Crystal record: CoNiCuAl3 (P4mm)

CoNiCuAl3 was derived from PtNiCuAl3 (P4mm; itself made from NiAl by substitution) by replacing Pt by Co.

We optimised the atoms and lattice with plane-wave PBEsol in VASP, keeping the symmetry. For comparison we relaxed it with the machine-learned potential PET-OMat-S.

Computing times, on virtual CPUs of a shared Intel Xeon server
Method | k-points | One run
PBEsol (VASP) | 13×13×5 | 3.6 min on 1 CPU
PET-OMat-S | n/a | under 1 s on 1 CPU
One run is the wall time to compute the 6-atom cell from scratch, at fixed geometry with those k-points, plus any analysis of its bands, orbitals and charges, which differs between methods.

The density of states is a broadened average over interpolated bands, and can be 20% or more from the value at the Fermi level itself. The spins were started parallel, and another order may lie lower.

The crystal is tetragonal (P4mm). Its primitive cell in fractional coordinates:
a, b, c = 2.867, 2.867, 8.729 Å; α, β, γ = 90°, 90°, 90°
Al 0.5 0.5 0.8368
Al 0.5 0.5 0.5099
Al 0.5 0.5 0.1532
Ni 0 0 0.6719
Cu 0 0 0.3308
Co 0 0 0.9975

Formation energy (eV/atom): PBEsol gives −0.519, PET-OMat-S gives −0.497
Spin moment per atom (μB): PBEsol gives 0.06
Volume per atom (Å³): PBEsol gives 11.95, PET-OMat-S gives 12.28
Bulk modulus (GPa): PET-OMat-S gives 145
Density of states at E_F (states/eV per atom): PBEsol gives 0.33

It has no band gap in PBEsol, and the states at the Fermi level are mainly Co d and Ni d. PBEsol in the program GPAW has no result, as it didn't converge within the allowed steps. The force field EAM has no result, as it relaxes the crystal to another structure.

At 0 K, PET-OMat-S finds no imaginary vibration in a supercell of 24 atoms.